Relaxed structures from a DFT study of interstitial Mo in Ga2O3 (C2/m)

They can include metastable forms and reference structures, such as a clean host or a free molecule. Learned potentials proposed many of the starting structures, and made any amorphous part.

A periodic cell (Ga32MoO48, charge +5, net moment 1 μB), relaxed in HSE06:
81
Lattice="7.5168 1.5199 -5.6385 -6.1282 7.5993 -0.0024 4.7396 7.5993 5.6432" pbc="T T T"
O 3.444 6.047 -5.281
Ga 5.694 3.067 -4.879
Ga 5.284 6.147 -4.602
O 7.352 3.029 -4.186
O 1.063 7.597 -4.22
Ga 2.065 6.045 -4
Ga 2.129 9.047 -3.996
O 4.875 1.701 -3.456
Ga 3.544 3.074 -3.428
O 4.872 4.444 -3.443
O 4.966 7.638 -3.407
O 2.555 6.081 -2.234
O 8.723 7.551 -2.239
O 2.659 9.278 -2.193
Ga 3.993 10.65 -2.208
O 2.659 12.025 -2.183
O 2.421 3.069 -2.105
Ga -0.71 9.113 -1.653
Ga 5.402 4.675 -1.639
Ga -0.675 6.139 -1.637
Ga 5.455 7.678 -1.64
Ga 5.447 13.631 -1.638
O 0.287 4.616 -1.372
O 6.463 6.128 -1.418
O 0.354 7.663 -1.429
O 0.181 10.695 -1.446
O 6.467 9.218 -1.264
O 6.451 12.076 -1.26
Ga 8.443 9.059 -1.161
Ga 2.163 1.52 -0.976
Ga 2.166 4.62 -0.993
Ga 8.348 6.116 -1.017
Ga 2.241 7.572 -1.037
Ga 1.844 10.655 -0.76
O 4.082 4.609 -0.359
O -2.034 6.101 -0.366
O 4.077 7.669 -0.358
O -2.043 9.13 -0.399
O 10.266 9.128 -0.361
O 4.192 10.661 -0.372
O 4.078 13.664 -0.341
Mo 6.129 10.66 0.008
O 8.183 7.664 0.346
O 2.05 3.071 0.391
O 2.04 6.098 0.364
O -4.075 7.589 0.354
O 1.982 9.149 0.386
O 8.059 10.66 0.382
O 1.994 12.196 0.366
Ga -2.16 7.58 0.987
Ga -2.157 10.682 0.97
Ga 3.916 15.209 1.021
Ga 3.917 6.072 1.079
Ga 3.799 9.066 1.141
Ga 3.813 12.266 1.168
O 5.822 6.172 1.337
O 5.801 9.241 1.263
O -0.255 10.68 1.315
O 5.787 12.108 1.267
O -0.344 4.537 1.429
O -0.282 7.586 1.369
Ga 0.682 6.064 1.637
Ga 6.812 7.688 1.639
Ga 0.726 3.092 1.655
Ga 0.602 9.127 1.738
Ga 0.617 12.244 1.681
O -2.42 9.131 2.095
O 3.637 4.527 2.228
O 3.555 7.577 2.237
O 3.544 10.665 2.175
O 3.538 13.776 2.244
O 1.189 12.222 3.407
O 1.102 15.274 3.412
O 1.197 9.137 3.47
Ga 4.139 10.675 3.906
Ga 4.128 7.555 3.962
O 4.996 9.121 4.332
O -1.079 13.627 4.304
Ga 0.939 10.734 4.505
Ga 0.827 13.729 4.562
O 2.762 10.652 5.26

A periodic cell (Ga32MoO48, charge +4, net moment 2 μB), relaxed in HSE06:
81
Lattice="7.5168 1.5199 -5.6385 -6.1282 7.5993 -0.0024 4.7396 7.5993 5.6432" pbc="T T T"
O 3.443 6.068 -5.268
Ga 5.671 3.064 -4.905
Ga 5.284 6.141 -4.601
O 7.334 3.033 -4.197
O 1.063 7.608 -4.217
Ga 2.053 6.044 -3.999
Ga 2.128 9.059 -3.995
Ga 3.534 3.074 -3.464
O 4.875 1.699 -3.448
O 4.87 4.449 -3.433
O 4.973 7.634 -3.41
O 2.55 6.084 -2.232
O 8.719 7.559 -2.232
O 2.67 9.274 -2.202
Ga 4.018 10.652 -2.171
O 2.669 12.029 -2.19
O 2.446 3.067 -2.11
Ga -0.702 9.121 -1.654
Ga 5.413 4.663 -1.638
Ga -0.676 6.137 -1.645
Ga 5.465 7.681 -1.641
O 0.288 4.614 -1.373
O 6.464 6.122 -1.418
O 0.353 7.662 -1.431
O 0.209 10.691 -1.432
O 6.475 9.202 -1.295
O 6.478 12.103 -1.301
Ga 8.419 9.075 -1.145
Ga 2.165 1.516 -0.986
Ga 2.166 4.618 -1
Ga 8.35 6.124 -1.011
Ga 2.243 7.575 -1.037
Ga 1.883 10.657 -0.738
O 4.086 4.603 -0.361
O -2.028 6.105 -0.364
O 4.076 7.644 -0.369
O -2.036 9.132 -0.396
O 10.276 9.114 -0.366
O 4.078 13.676 -0.352
O 4.088 10.659 -0.334
Mo 6.117 10.661 0.013
O 8.152 10.664 0.342
O 2.046 3.07 0.379
O 2.034 6.091 0.362
O -4.077 7.591 0.352
O 8.179 7.659 0.359
O 1.975 9.128 0.386
O 1.985 12.214 0.373
Ga -2.16 7.578 0.99
Ga -2.158 10.685 0.974
Ga 3.915 15.206 1.017
Ga 3.917 6.076 1.07
Ga 3.818 9.076 1.137
Ga 3.829 12.255 1.157
O 5.819 6.164 1.349
O 5.763 9.208 1.304
O -0.255 10.679 1.326
O 5.768 12.132 1.298
O -0.338 4.538 1.432
O -0.283 7.588 1.368
Ga 0.685 6.067 1.646
Ga 6.796 7.697 1.644
Ga 0.728 3.086 1.657
Ga 0.613 9.125 1.742
Ga 0.624 12.243 1.696
O -2.449 9.132 2.086
O 3.626 4.532 2.221
O 3.537 7.573 2.228
O 3.51 10.67 2.188
O 3.537 13.773 2.24
O 1.2 12.221 3.419
O 1.11 15.265 3.417
O 1.228 9.134 3.458
Ga 4.119 7.554 3.948
Ga 4.128 10.677 3.902
Ga -2.058 12.101 3.996
O 4.994 9.121 4.321
O -1.079 13.631 4.294
Ga 0.912 10.72 4.515
Ga 0.824 13.721 4.571
O 2.769 10.671 5.262

A periodic cell (Ga32MoO48, charge +3, net moment 3 μB), relaxed in HSE06:
81
Lattice="7.5168 1.5199 -5.6385 -6.1282 7.5993 -0.0024 4.7396 7.5993 5.6432" pbc="T T T"
O 3.39 6.056 -5.287
Ga 5.308 3.062 -4.718
Ga 5.277 6.044 -4.583
O 7.181 3.017 -4.264
O 1.057 7.594 -4.271
Ga 8.143 4.552 -3.989
Ga 2.033 6.062 -4.011
Ga 2.043 9.109 -3.981
O 4.823 1.501 -3.667
O 4.956 4.504 -3.441
O 4.851 7.518 -3.394
O 2.631 3.036 -2.159
O 2.502 6.078 -2.235
O 8.609 7.607 -2.225
O 2.507 9.116 -2.195
O 2.514 12.15 -2.227
Ga -0.987 9.11 -1.966
Ga 5.508 10.658 -1.753
Ga 5.368 4.519 -1.656
Ga 5.489 7.535 -1.699
Ga -0.755 6.094 -1.648
O 0.298 4.603 -1.393
O 6.404 6.003 -1.356
O 6.39 12.198 -1.385
O 0.179 7.699 -1.326
O 6.363 9.1 -1.315
O 0.183 10.527 -1.332
Ga 2.194 4.578 -1.057
Ga 8.305 6.073 -1.086
Ga 2.236 7.564 -1.124
Ga 2.256 10.67 -1.107
Ga 2.181 1.524 -0.999
Ga 8.281 9.086 -1.026
O 4.134 7.605 -0.375
O -2.006 9.126 -0.368
O 10.214 9.11 -0.444
O 4.149 10.642 -0.39
O 4.072 13.65 -0.377
O 4.033 4.624 -0.347
O -2.079 6.039 -0.341
O 2.006 6.186 0.346
O 8.159 7.538 0.312
Mo -0.008 9.129 0.335
O 2.056 9.137 0.343
O 8.152 10.669 0.319
O 1.994 3.057 0.365
O -4.125 7.607 0.364
O 2.026 12.082 0.366
Ga 4.362 9.133 0.73
Ga 3.927 15.149 0.936
Ga 3.907 6.098 1.012
Ga 3.904 12.18 1.029
Ga -2.35 7.504 1.143
Ga -2.364 10.752 1.156
O -0.332 4.554 1.357
O 5.803 6.139 1.422
O -0.464 7.529 1.439
O -0.472 10.746 1.408
O 5.797 12.108 1.414
O 6.01 9.12 1.459
Ga 0.64 6.087 1.64
Ga 6.944 7.556 1.711
Ga 6.94 10.686 1.708
Ga 0.635 12.171 1.651
O 3.457 4.685 2.24
O 3.541 7.772 2.21
O -2.647 9.13 2.185
Ga 2.226 9.139 2.196
O 3.54 10.506 2.227
O 3.574 13.678 2.202
O 1.166 12.146 3.407
O 1.048 9.122 3.488
O 1.259 15.216 3.479
Ga 4.112 7.604 4.012
Ga 4.099 10.675 4.036
Ga -2.1 12.193 3.973
O -1.067 13.686 4.243
O 5.059 9.14 4.274
Ga 0.758 10.681 4.611
Ga 0.837 13.656 4.577
O 2.701 10.639 5.25

A periodic cell (Ga32MoO48, charge +2, net moment 2 μB), relaxed in HSE06:
81
Lattice="7.5168 1.5199 -5.6385 -6.1282 7.5993 -0.0024 4.7396 7.5993 5.6432" pbc="T T T"
O 3.384 6.073 -5.269
Ga 5.28 3.054 -4.645
Ga 5.302 6.052 -4.567
O 7.169 3.02 -4.272
O 1.051 7.556 -4.277
Ga 2.02 9.091 -4.087
Ga 8.136 4.552 -4.002
Ga 2.015 6.025 -4.014
O 4.86 1.482 -3.574
O 4.987 4.519 -3.394
O 4.889 7.531 -3.403
O 2.606 9.089 -2.37
O 2.503 6.031 -2.247
O 8.632 7.602 -2.191
O 2.533 12.15 -2.246
O 2.588 3.011 -2.138
Ga -0.917 9.09 -1.872
Ga 5.519 7.54 -1.697
Ga 5.53 10.651 -1.73
Ga 5.404 4.503 -1.615
Ga -0.729 6.081 -1.63
O 0.266 4.548 -1.407
O 6.407 12.202 -1.374
O 6.427 6.002 -1.346
O 0.241 7.672 -1.298
O 6.404 9.098 -1.324
O 0.251 10.514 -1.297
Ga 2.305 7.574 -1.221
Ga 2.326 10.613 -1.221
Ga 8.318 6.05 -1.063
Ga 2.148 1.51 -1.015
Ga 2.167 4.559 -1.034
Ga 8.293 9.064 -0.944
O -2.08 6.047 -0.353
O 4.165 7.552 -0.394
O 10.226 9.065 -0.355
O 4.17 10.654 -0.401
O 4.067 13.643 -0.368
O 4.034 4.584 -0.35
O -1.956 9.112 -0.304
O 2.202 9.102 0.034
O 2.005 6.128 0.33
O -4.118 7.604 0.311
O 1.987 3.022 0.364
O 8.143 7.542 0.355
Mo 0.186 9.12 0.435
O 2.018 12.102 0.358
O 8.132 10.661 0.454
Ga 4.18 9.111 0.773
Ga 3.881 6.084 1.007
Ga 3.866 12.149 1.034
Ga 3.916 15.136 0.983
Ga -2.328 7.527 1.117
Ga -2.348 10.711 1.128
O -0.309 4.57 1.374
O 5.776 6.112 1.433
O -0.446 7.515 1.427
O 5.891 9.098 1.441
O -0.469 10.743 1.394
O 5.756 12.089 1.425
Ga 0.681 6.092 1.666
Ga 6.87 7.563 1.7
Ga 6.846 10.639 1.747
Ga 0.647 12.16 1.658
Ga 1.913 9.143 2.149
O 3.456 4.649 2.232
O 3.404 7.77 2.177
O -2.621 9.121 2.203
O 3.418 10.471 2.197
O 3.572 13.66 2.223
O 1.156 12.139 3.424
O 1.228 15.22 3.458
O 1.208 9.12 3.768
Ga 4.013 7.605 3.967
Ga 4.008 10.64 4.002
Ga -2.109 12.187 3.972
O 5.001 9.121 4.249
O -1.104 13.707 4.221
Ga 0.823 13.664 4.557
Ga 0.76 10.691 4.69
O 2.705 10.67 5.326

A periodic cell (Ga32MoO48, charge +3, net moment 1 μB), relaxed in HSE06:
81
Lattice="7.5168 1.5199 -5.6385 -6.1282 7.5993 -0.0024 4.7396 7.5993 5.6432" pbc="T T T"
O 3.391 6.083 -5.272
Ga 5.286 3.065 -4.668
Ga 5.294 6.058 -4.573
O 7.168 3.023 -4.281
O 1.048 7.573 -4.287
Ga 8.121 4.555 -3.998
Ga 2.018 6.045 -4.018
Ga 2.013 9.1 -4.047
O 4.846 1.498 -3.608
O 4.992 4.516 -3.404
O 4.919 7.546 -3.404
O 2.597 9.101 -2.319
O 2.498 6.06 -2.246
O 8.624 7.603 -2.207
O 2.517 12.146 -2.243
O 2.615 3.019 -2.142
Ga -1.034 9.085 -1.891
Ga 5.524 7.53 -1.691
Ga 5.532 10.659 -1.719
Ga 5.409 4.482 -1.627
Ga -0.724 6.114 -1.632
O 0.274 4.582 -1.41
O 6.406 12.216 -1.39
O 6.422 5.985 -1.342
O 0.223 7.744 -1.293
O 6.402 9.097 -1.337
O 0.231 10.454 -1.294
Ga 2.296 7.585 -1.191
Ga 2.325 10.625 -1.188
Ga 2.177 4.572 -1.052
Ga 8.317 6.058 -1.068
Ga 2.113 1.528 -1.003
Ga 8.294 9.081 -0.98
O 4.047 4.584 -0.351
O 4.164 7.572 -0.388
O 10.208 9.095 -0.394
O 4.169 10.648 -0.393
O 4.069 13.652 -0.374
O -2.072 6.075 -0.346
O -1.994 9.131 -0.275
O 2.166 9.115 0.134
O 2.021 6.143 0.326
O 8.151 7.546 0.336
O -4.136 7.616 0.329
O 1.973 3.041 0.363
Mo 0.092 9.145 0.429
O 8.141 10.677 0.397
O 2.03 12.102 0.362
Ga 4.254 9.118 0.768
Ga 3.906 6.086 0.994
Ga 3.883 12.176 1.032
Ga 3.917 15.152 0.962
Ga -2.354 7.533 1.119
Ga -2.377 10.729 1.132
O -0.429 10.746 1.349
O -0.314 4.579 1.36
O 5.796 6.135 1.432
O -0.395 7.545 1.358
O 5.941 9.115 1.449
O 5.771 12.099 1.42
Ga 0.702 6.074 1.657
Ga 6.91 7.577 1.71
Ga 6.887 10.665 1.734
Ga 0.675 12.199 1.665
Ga 2.01 9.156 2.109
O 3.482 4.661 2.227
O 3.423 7.789 2.172
O -2.588 9.131 2.201
O 3.431 10.489 2.197
O 3.58 13.683 2.222
O 1.159 12.16 3.425
O 1.263 15.248 3.473
O 1.117 9.132 3.636
Ga 4.026 7.62 3.967
Ga 4.018 10.674 4.001
Ga -2.099 12.207 3.975
O 4.999 9.145 4.235
O -1.093 13.726 4.213
Ga 0.827 13.681 4.568
Ga 0.762 10.696 4.665
O 2.694 10.672 5.298

A periodic cell (Ga32MoO48, charge +6), relaxed in DD-RSH-CAM:
81
Lattice="7.5168 1.5199 -5.6385 -6.1282 7.5993 -0.0024 4.7396 7.5993 5.6432" pbc="T T T"
O 3.454 6.051 -5.283
Ga 5.268 2.968 -4.61
Ga 5.288 6.159 -4.591
O 7.318 3.215 -4.383
O 1.202 7.763 -4.31
Ga 2.055 6.198 -3.991
Ga 2.269 9.242 -3.992
O 5.062 1.54 -3.424
O 5.273 4.562 -3.409
O 5.054 7.608 -3.446
Ga 7.274 4.573 -3.046
O 2.643 6.172 -2.269
O 8.704 7.563 -2.199
O 2.573 9.221 -2.201
O 2.55 3.059 -2.144
O 2.616 12.193 -2.047
Ga 5.523 7.594 -1.671
Ga -0.491 9.159 -1.685
Ga 5.361 10.564 -1.711
Ga -0.643 6.136 -1.636
Ga 5.32 4.565 -1.486
O 6.488 5.994 -1.517
O 0.406 10.776 -1.529
O 6.242 12.152 -1.477
O 0.393 7.609 -1.356
O 6.491 9.137 -1.396
O 0.375 4.509 -1.263
Ga 2.6 1.373 -1.233
Ga 2.388 4.746 -1.161
Ga 2.297 7.683 -1.06
Ga 8.37 9.062 -1.061
Ga 8.438 6.106 -0.911
Ga 2.326 10.665 -0.903
Ga 7.878 12.148 -0.793
O -1.718 3.032 -0.357
O -1.995 6.02 -0.38
O 4.17 7.591 -0.376
O -1.875 9.155 -0.4
O 10.242 9.2 -0.393
Mo 0.29 3.001 -0.264
O 4.034 4.481 -0.284
O 4.171 10.621 -0.315
O 4.161 13.741 -0.288
O 2.105 6.072 0.32
O -3.971 7.645 0.276
O 1.883 3.009 0.379
O 8.24 7.618 0.361
O 2.1 9.135 0.373
O 8.18 10.712 0.404
O 2.121 12.178 0.47
Ga -2.09 7.588 1.04
Ga 4.036 9.108 1.015
Ga 4.039 12.19 1.05
Ga 3.943 6.127 1.097
Ga 4.023 15.211 1.091
Ga -2.103 10.639 1.166
O -0.207 4.4 1.261
O 5.865 6.053 1.31
O -0.223 10.614 1.315
O 5.946 12.209 1.343
O -0.204 7.511 1.389
O 5.909 9.1 1.417
Ga 6.859 7.563 1.591
Ga 0.706 9.06 1.599
Ga 0.695 12.153 1.64
Ga 0.821 5.993 1.656
Ga 6.789 10.644 1.726
O -2.498 9.088 2.138
O 3.604 4.583 2.177
O 3.653 7.646 2.226
O 3.751 10.644 2.174
O 3.774 13.681 2.242
O 1.231 9.278 3.441
O 1.237 15.076 3.352
Ga 2.564 10.62 3.458
O 1.231 11.97 3.462
Ga -2.17 12.209 3.947
Ga 4.083 7.562 3.981
O -1.037 13.652 4.224
O 5.109 9.16 4.354
Ga 0.842 13.676 4.611

A periodic cell (Ga32MoO48, charge +5, net moment 1 μB), relaxed in DD-RSH-CAM:
81
Lattice="7.5168 1.5199 -5.6385 -6.1282 7.5993 -0.0024 4.7396 7.5993 5.6432" pbc="T T T"
O 3.452 6.049 -5.263
Ga 5.697 3.066 -4.885
Ga 5.29 6.153 -4.607
O 7.358 3.031 -4.206
O 1.069 7.602 -4.227
Ga 2.057 6.044 -4.001
Ga 2.128 9.053 -4.003
O 4.891 1.708 -3.454
Ga 3.564 3.075 -3.425
O 4.888 4.437 -3.439
O 5.009 7.641 -3.412
O 2.513 6.078 -2.228
O 8.681 7.553 -2.235
O 2.641 9.286 -2.198
Ga 3.968 10.649 -2.212
O 2.64 12.016 -2.185
O 2.454 3.07 -2.087
Ga 5.401 4.669 -1.634
Ga -0.666 6.134 -1.637
Ga 5.464 7.679 -1.639
Ga -0.711 9.113 -1.65
Ga 5.454 13.632 -1.633
O 0.285 4.609 -1.365
O 6.456 6.122 -1.411
O 0.348 7.663 -1.422
O 0.174 10.692 -1.429
Ga 8.439 9.058 -1.155
O 6.473 9.214 -1.246
O 6.455 12.079 -1.242
Ga 2.166 1.523 -0.973
Ga 2.164 4.614 -0.986
Ga 8.341 6.119 -1.012
Ga 2.234 7.566 -1.032
Ga 1.838 10.655 -0.755
O 4.079 4.614 -0.358
O -2.038 6.105 -0.375
O 4.069 7.669 -0.375
O -2.046 9.126 -0.403
O 10.263 9.135 -0.368
O 4.202 10.661 -0.384
O 4.067 13.664 -0.355
Mo 6.127 10.661 0.006
O 2.053 3.076 0.397
O 2.044 6.095 0.374
O -4.072 7.585 0.354
O 8.193 7.662 0.36
O 1.989 9.157 0.394
O 8.05 10.66 0.393
O 1.999 12.188 0.373
Ga -2.158 7.585 0.982
Ga -2.16 10.68 0.969
Ga 3.922 15.205 1.015
Ga 3.924 6.069 1.078
Ga 3.804 9.064 1.132
O 5.8 9.239 1.244
O 5.783 12.111 1.249
Ga 3.818 12.265 1.161
O 5.83 6.168 1.328
O -0.257 10.674 1.318
O -0.339 4.538 1.422
O -0.28 7.592 1.363
Ga 0.673 6.069 1.636
Ga 6.805 7.688 1.636
Ga 0.724 3.091 1.65
Ga 0.603 9.128 1.741
Ga 0.61 12.238 1.68
O -2.451 9.131 2.08
O 3.674 4.526 2.228
O 3.598 7.579 2.23
O 3.574 10.664 2.168
O 3.58 13.772 2.239
O 1.146 12.222 3.413
O 1.067 15.275 3.412
O 1.169 9.139 3.478
Ga 4.14 10.674 3.904
Ga 4.134 7.562 3.963
O 5 9.127 4.328
O -1.087 13.632 4.314
Ga 0.935 10.738 4.513
Ga 0.82 13.732 4.564
O 2.754 10.643 5.252

A periodic cell (Ga32MoO48, charge +4, net moment 2 μB), relaxed in DD-RSH-CAM:
81
Lattice="7.5168 1.5199 -5.6385 -6.1282 7.5993 -0.0024 4.7396 7.5993 5.6432" pbc="T T T"
O 3.453 6.072 -5.252
Ga 5.667 3.065 -4.912
Ga 5.289 6.148 -4.607
O 7.335 3.034 -4.22
O 1.067 7.609 -4.226
Ga 2.045 6.042 -4.001
Ga 2.121 9.063 -4.004
Ga 3.558 3.075 -3.454
O 4.893 1.706 -3.442
O 4.889 4.443 -3.427
O 5.015 7.637 -3.416
O 2.507 6.08 -2.226
O 8.68 7.562 -2.227
O 2.648 9.279 -2.209
Ga 3.982 10.649 -2.187
O 2.646 12.021 -2.197
O 2.472 3.068 -2.091
Ga 5.415 4.657 -1.63
Ga -0.668 6.133 -1.645
Ga 5.474 7.68 -1.64
Ga -0.7 9.122 -1.647
O 0.285 4.608 -1.365
O 6.46 6.117 -1.411
O 0.347 7.662 -1.423
O 0.206 10.69 -1.413
O 6.482 9.191 -1.276
O 6.486 12.114 -1.281
Ga 8.415 9.075 -1.138
Ga 2.168 1.52 -0.983
Ga 2.165 4.613 -0.993
Ga 8.344 6.127 -1.006
Ga 2.236 7.567 -1.032
Ga 1.882 10.657 -0.729
O 4.084 4.608 -0.36
O -2.031 6.11 -0.375
O 4.067 7.641 -0.386
O -2.039 9.129 -0.4
O 10.271 9.119 -0.374
O 4.096 10.657 -0.353
O 4.067 13.676 -0.365
Mo 6.131 10.661 0.011
O 2.048 3.073 0.388
O 2.037 6.086 0.373
O -4.074 7.589 0.354
O 8.19 7.657 0.371
O 1.984 9.134 0.394
O 8.152 10.666 0.359
O 1.991 12.206 0.381
Ga -2.158 7.583 0.985
Ga -2.16 10.682 0.973
Ga 3.919 15.202 1.011
Ga 3.924 6.073 1.07
Ga 3.825 9.072 1.129
Ga 3.834 12.256 1.151
O 5.827 6.161 1.339
O 5.758 9.2 1.283
O -0.255 10.674 1.328
O 5.762 12.138 1.278
O -0.335 4.539 1.424
O -0.28 7.593 1.361
Ga 0.72 3.085 1.648
Ga 0.676 6.07 1.646
Ga 6.788 7.698 1.64
Ga 0.614 9.125 1.742
Ga 0.618 12.239 1.694
O -2.469 9.132 2.075
O 3.664 4.531 2.22
O 3.577 7.573 2.223
O 3.543 10.668 2.18
O 3.577 13.771 2.236
O 1.16 12.221 3.424
O 1.073 15.268 3.419
O 1.197 9.135 3.465
Ga 4.129 10.676 3.901
Ga 4.126 7.559 3.95
Ga -2.05 12.103 4
O 4.997 9.126 4.318
O -1.085 13.636 4.304
Ga 0.907 10.724 4.524
Ga 0.819 13.725 4.571
O 2.761 10.665 5.253

A periodic cell (Ga32MoO48, charge +3, net moment 3 μB), relaxed in DD-RSH-CAM:
81
Lattice="7.5168 1.5199 -5.6385 -6.1282 7.5993 -0.0024 4.7396 7.5993 5.6432" pbc="T T T"
O 3.396 6.049 -5.278
Ga 5.314 3.063 -4.719
Ga 5.284 6.041 -4.589
O 7.191 3.016 -4.272
O 1.066 7.596 -4.281
Ga 8.143 4.551 -3.986
Ga 2.03 6.064 -4.011
Ga 2.043 9.108 -3.98
O 4.861 1.502 -3.671
O 4.99 4.504 -3.442
O 4.886 7.512 -3.398
O 2.586 3.04 -2.161
O 2.464 6.082 -2.229
O 8.575 7.606 -2.219
O 2.472 9.116 -2.185
O 2.479 12.148 -2.216
Ga -0.963 9.113 -1.972
Ga 5.51 10.657 -1.75
Ga 5.373 4.523 -1.653
Ga 5.494 7.539 -1.696
Ga -0.751 6.094 -1.647
O 0.29 4.603 -1.384
O 6.388 12.194 -1.386
O 6.398 6.007 -1.346
O 0.172 7.701 -1.321
O 6.366 9.102 -1.326
O 0.175 10.528 -1.323
Ga 2.186 4.577 -1.058
Ga 8.299 6.076 -1.079
Ga 2.232 7.564 -1.114
Ga 2.253 10.67 -1.094
Ga 2.185 1.522 -0.999
Ga 8.282 9.09 -1.022
O 10.211 9.107 -0.452
O 4.021 4.63 -0.36
O -2.089 6.034 -0.357
O 4.129 7.612 -0.382
O -2.005 9.125 -0.395
O 4.143 10.635 -0.397
O 4.069 13.651 -0.385
O 8.166 7.541 0.322
Mo -0.016 9.128 0.336
O 8.159 10.669 0.333
O 2.002 3.055 0.376
O 2.012 6.192 0.358
O -4.116 7.605 0.377
O 2.045 9.14 0.366
O 2.032 12.081 0.38
Ga 4.355 9.133 0.729
Ga 3.933 15.151 0.93
Ga 3.911 6.098 1.004
Ga 3.911 12.186 1.024
Ga -2.346 7.496 1.138
Ga -2.363 10.754 1.153
O -0.324 4.55 1.353
O 5.804 6.14 1.414
O -0.465 7.517 1.408
O 6.011 9.12 1.432
O -0.477 10.756 1.38
O 5.801 12.111 1.404
Ga 0.634 6.085 1.642
Ga 6.932 7.561 1.705
Ga 6.928 10.684 1.703
Ga 0.626 12.172 1.654
O 3.489 4.686 2.235
O 3.556 7.782 2.213
O -2.607 9.127 2.177
Ga 2.244 9.141 2.211
O 3.556 10.501 2.233
O 3.607 13.68 2.198
O 1.126 12.142 3.413
O 1.063 9.123 3.499
O 1.213 15.211 3.478
Ga 4.118 7.605 4.016
Ga 4.105 10.672 4.043
Ga -2.095 12.19 3.974
O -1.076 13.684 4.249
O 5.057 9.139 4.283
Ga 0.756 10.675 4.621
Ga 0.828 13.654 4.579
O 2.701 10.637 5.249

A periodic cell (Ga32MoO48, charge +2, net moment 2 μB), relaxed in DD-RSH-CAM:
81
Lattice="7.5168 1.5199 -5.6385 -6.1282 7.5993 -0.0024 4.7396 7.5993 5.6432" pbc="T T T"
O 3.388 6.062 -5.254
Ga 5.287 3.053 -4.642
Ga 5.309 6.049 -4.57
O 7.182 3.017 -4.292
O 1.062 7.559 -4.303
Ga 2.024 9.09 -4.085
Ga 8.139 4.544 -4
Ga 2.01 6.029 -4.011
O 4.911 1.484 -3.57
O 5.024 4.517 -3.394
O 4.927 7.53 -3.408
O 2.57 9.089 -2.36
O 2.462 6.042 -2.24
O 8.596 7.595 -2.187
O 2.496 12.142 -2.237
O 2.534 3.014 -2.141
Ga -0.886 9.092 -1.865
Ga 5.521 7.541 -1.695
Ga 5.531 10.649 -1.727
Ga 5.414 4.505 -1.614
Ga -0.724 6.082 -1.627
O 0.256 4.548 -1.397
O 6.4 12.198 -1.363
O 6.422 6.006 -1.333
O 0.243 7.669 -1.296
O 6.403 9.098 -1.327
O 0.254 10.52 -1.296
Ga 2.296 7.579 -1.206
Ga 2.321 10.608 -1.208
Ga 8.312 6.05 -1.056
Ga 2.145 1.508 -1.014
Ga 2.161 4.559 -1.036
Ga 8.292 9.061 -0.942
O 4.024 4.587 -0.372
O -2.092 6.041 -0.369
O 4.157 7.555 -0.401
O 10.214 9.065 -0.366
O 4.162 10.651 -0.407
O 4.061 13.651 -0.377
O -1.97 9.111 -0.329
O 2.207 9.104 0.055
O 2.017 6.121 0.345
O -4.108 7.602 0.323
O 1.998 3.02 0.375
O 8.149 7.548 0.368
Mo 0.187 9.123 0.438
O 2.027 12.117 0.379
O 8.141 10.656 0.469
Ga 4.177 9.111 0.765
Ga 3.884 6.073 0.995
Ga 3.869 12.163 1.03
Ga 3.922 15.143 0.979
Ga -2.316 7.522 1.105
Ga -2.338 10.71 1.117
O -0.3 4.56 1.367
O 5.776 6.118 1.421
O -0.441 7.494 1.39
O 5.89 9.103 1.419
O -0.467 10.763 1.359
O 5.756 12.093 1.417
Ga 0.675 6.083 1.667
Ga 6.859 7.57 1.695
Ga 6.836 10.642 1.739
Ga 0.639 12.166 1.663
O 3.491 4.643 2.227
O 3.415 7.781 2.182
O -2.578 9.118 2.195
Ga 1.95 9.145 2.175
O 3.428 10.464 2.206
O 3.609 13.667 2.223
O 1.111 12.141 3.433
O 1.177 15.218 3.456
O 1.188 9.12 3.773
Ga 4.016 7.605 3.975
Ga 4.012 10.637 4.014
Ga -2.105 12.184 3.973
O -1.113 13.705 4.223
O 4.997 9.119 4.254
Ga 0.814 13.665 4.561
Ga 0.756 10.689 4.702
O 2.697 10.667 5.324
